Relaxed structures: Mg2ZrN2

In Mg2ZrN2, every Mg atom was replaced by Zn or Cd. Each began in the structure of Mg2ZrN2, and the atoms and the lattice relaxed within its symmetry.

Mg2ZrN2 (P-3m1), relaxed in PBEsol (our DFT code):
{"group": "P-3m1", "cell": {"a": 3.182, "c": 7.697}, "sites": [["Mg", "2d", "1/3", "2/3", 0.3268], ["N", "2d", "1/3", "2/3", 0.8345], ["Zr", "1a", 0, 0, 0]]}

Mg2ZrN2 (P-3m1), relaxed in SG4 (VASP):
{"group": "P-3m1", "cell": {"a": 3.179, "c": 7.687}, "sites": [["Mg", "2d", "1/3", "2/3", 0.3269], ["N", "2d", "1/3", "2/3", 0.8343], ["Zr", "1a", 0, 0, 0]]}

Mg2ZrN2 (P-3m1), relaxed in r2SCAN+SOC (our DFT code):
{"group": "P-3m1", "cell": {"a": 3.196, "c": 7.732}, "sites": [["Mg", "2d", "1/3", "2/3", 0.328], ["N", "2d", "1/3", "2/3", 0.8356], ["Zr", "1a", 0, 0, 0]]}

Mg2ZrN2 (P-3m1), relaxed in HSE06 (our DFT code):
{"group": "P-3m1", "cell": {"a": 3.19, "c": 7.712}, "sites": [["Mg", "2d", "1/3", "2/3", 0.3276], ["N", "2d", "1/3", "2/3", 0.8367], ["Zr", "1a", 0, 0, 0]]}

Mg2ZrN2 (P-3m1), relaxed in HISS (our DFT code):
{"group": "P-3m1", "cell": {"a": 3.187, "c": 7.705}, "sites": [["Mg", "2d", "1/3", "2/3", 0.3288], ["N", "2d", "1/3", "2/3", 0.8388], ["Zr", "1a", 0, 0, 0]]}

Mg2ZrN2 (P-3m1), relaxed in LDA (SIESTA):
{"group": "P-3m1", "cell": {"a": 3.167, "c": 7.651}, "sites": [["Mg", "2d", "1/3", "2/3", 0.3282], ["N", "2d", "1/3", "2/3", 0.8341], ["Zr", "1a", 0, 0, 0]]}

Zn2ZrN2 (P-3m1), unstable to distortion according to a learned potential, relaxed in PBEsol (our DFT code):
{"group": "P-3m1", "cell": {"a": 3.18, "c": 7.043}, "sites": [["N", "2d", "1/3", "2/3", 0.8281], ["Zn", "2d", "1/3", "2/3", 0.3568], ["Zr", "1a", 0, 0, 0]]}

Zn2ZrN2 (P-3m1), unstable to distortion according to a learned potential, relaxed in SG4 (VASP):
{"group": "P-3m1", "cell": {"a": 3.178, "c": 7.054}, "sites": [["N", "2d", "1/3", "2/3", 0.8285], ["Zn", "2d", "1/3", "2/3", 0.3565], ["Zr", "1a", 0, 0, 0]]}

Zn2ZrN2 (P-3m1), unstable to distortion according to a learned potential, relaxed in r2SCAN+SOC (our DFT code):
{"group": "P-3m1", "cell": {"a": 3.198, "c": 7.124}, "sites": [["N", "2d", "1/3", "2/3", 0.8302], ["Zn", "2d", "1/3", "2/3", 0.3571], ["Zr", "1a", 0, 0, 0]]}

Zn2ZrN2 (P-3m1), unstable to distortion according to a learned potential, relaxed in HSE06 (our DFT code):
{"group": "P-3m1", "cell": {"a": 3.194, "c": 7.2}, "sites": [["N", "2d", "1/3", "2/3", 0.8336], ["Zn", "2d", "1/3", "2/3", 0.3532], ["Zr", "1a", 0, 0, 0]]}

Zn2ZrN2 (P-3m1), unstable to distortion according to a learned potential, relaxed in HISS (our DFT code):
{"group": "P-3m1", "cell": {"a": 3.182, "c": 7.194}, "sites": [["N", "2d", "1/3", "2/3", 0.8338], ["Zn", "2d", "1/3", "2/3", 0.3525], ["Zr", "1a", 0, 0, 0]]}

Zn2ZrN2 (P-3m1), unstable to distortion according to a learned potential, relaxed in LDA (SIESTA):
{"group": "P-3m1", "cell": {"a": 3.144, "c": 6.96}, "sites": [["N", "2d", "1/3", "2/3", 0.8239], ["Zn", "2d", "1/3", "2/3", 0.3592], ["Zr", "1a", 0, 0, 0]]}

Cd2ZrN2 (P-3m1), unstable to distortion according to a learned potential, relaxed in PBEsol (our DFT code):
{"group": "P-3m1", "cell": {"a": 3.29, "c": 7.712}, "sites": [["Cd", "2d", "1/3", "2/3", 0.3523], ["N", "2d", "1/3", "2/3", 0.8521], ["Zr", "1a", 0, 0, 0]]}

Cd2ZrN2 (P-3m1), unstable to distortion according to a learned potential, relaxed in SG4 (VASP):
{"group": "P-3m1", "cell": {"a": 3.29, "c": 7.739}, "sites": [["Cd", "2d", "1/3", "2/3", 0.3517], ["N", "2d", "1/3", "2/3", 0.8529], ["Zr", "1a", 0, 0, 0]]}

Cd2ZrN2 (P-3m1), unstable to distortion according to a learned potential, relaxed in r2SCAN+SOC (our DFT code):
{"group": "P-3m1", "cell": {"a": 3.308, "c": 7.804}, "sites": [["Cd", "2d", "1/3", "2/3", 0.3519], ["N", "2d", "1/3", "2/3", 0.8525], ["Zr", "1a", 0, 0, 0]]}

Cd2ZrN2 (P-3m1), unstable to distortion according to a learned potential, relaxed in HSE06 (our DFT code):
{"group": "P-3m1", "cell": {"a": 3.299, "c": 7.833}, "sites": [["Cd", "2d", "1/3", "2/3", 0.3494], ["N", "2d", "1/3", "2/3", 0.854], ["Zr", "1a", 0, 0, 0]]}

Cd2ZrN2 (P-3m1), unstable to distortion according to a learned potential, relaxed in HISS (our DFT code):
{"group": "P-3m1", "cell": {"a": 3.286, "c": 7.821}, "sites": [["Cd", "2d", "1/3", "2/3", 0.3492], ["N", "2d", "1/3", "2/3", 0.8536], ["Zr", "1a", 0, 0, 0]]}

Cd2ZrN2 (P-3m1), unstable to distortion according to a learned potential, relaxed in LDA (SIESTA):
{"group": "P-3m1", "cell": {"a": 3.271, "c": 7.63}, "sites": [["Cd", "2d", "1/3", "2/3", 0.354], ["N", "2d", "1/3", "2/3", 0.8507], ["Zr", "1a", 0, 0, 0]]}

Zn2ZrN2 (P-3m1), held on the lattice of Mg2ZrN2, relaxed in r2SCAN (our DFT code):
{"group": "P-3m1", "cell": {"a": 3.196, "c": 7.732}, "sites": [["N", "2d", "1/3", "2/3", 0.8386], ["Zn", "2d", "1/3", "2/3", 0.3455], ["Zr", "1a", 0, 0, 0]]}

Zn2ZrN2 (P-3m1), held on the lattice of Mg2ZrN2, relaxed in PBEsol (our DFT code):
{"group": "P-3m1", "cell": {"a": 3.182, "c": 7.697}, "sites": [["N", "2d", "1/3", "2/3", 0.8377], ["Zn", "2d", "1/3", "2/3", 0.3435], ["Zr", "1a", 0, 0, 0]]}

Zn2ZrN2 (P-3m1), held on the lattice of Mg2ZrN2, relaxed in SG4 (VASP):
{"group": "P-3m1", "cell": {"a": 3.179, "c": 7.688}, "sites": [["N", "2d", "1/3", "2/3", 0.8377], ["Zn", "2d", "1/3", "2/3", 0.3443], ["Zr", "1a", 0, 0, 0]]}

Zn2ZrN2 (P-3m1), held on the lattice of Mg2ZrN2, relaxed in r2SCAN+SOC (our DFT code):
{"group": "P-3m1", "cell": {"a": 3.196, "c": 7.732}, "sites": [["N", "2d", "1/3", "2/3", 0.8386], ["Zn", "2d", "1/3", "2/3", 0.3455], ["Zr", "1a", 0, 0, 0]]}

Zn2ZrN2 (P-3m1), held on the lattice of Mg2ZrN2, relaxed in HSE06 (our DFT code):
{"group": "P-3m1", "cell": {"a": 3.19, "c": 7.712}, "sites": [["N", "2d", "1/3", "2/3", 0.8404], ["Zn", "2d", "1/3", "2/3", 0.3442], ["Zr", "1a", 0, 0, 0]]}

Zn2ZrN2 (P-3m1), held on the lattice of Mg2ZrN2, relaxed in HISS (our DFT code):
{"group": "P-3m1", "cell": {"a": 3.187, "c": 7.705}, "sites": [["N", "2d", "1/3", "2/3", 0.841], ["Zn", "2d", "1/3", "2/3", 0.3435], ["Zr", "1a", 0, 0, 0]]}

Zn2ZrN2 (P-3m1), held on the lattice of Mg2ZrN2, relaxed in LDA (SIESTA):
{"group": "P-3m1", "cell": {"a": 3.167, "c": 7.65}, "sites": [["N", "2d", "1/3", "2/3", 0.8355], ["Zn", "2d", "1/3", "2/3", 0.3458], ["Zr", "1a", 0, 0, 0]]}
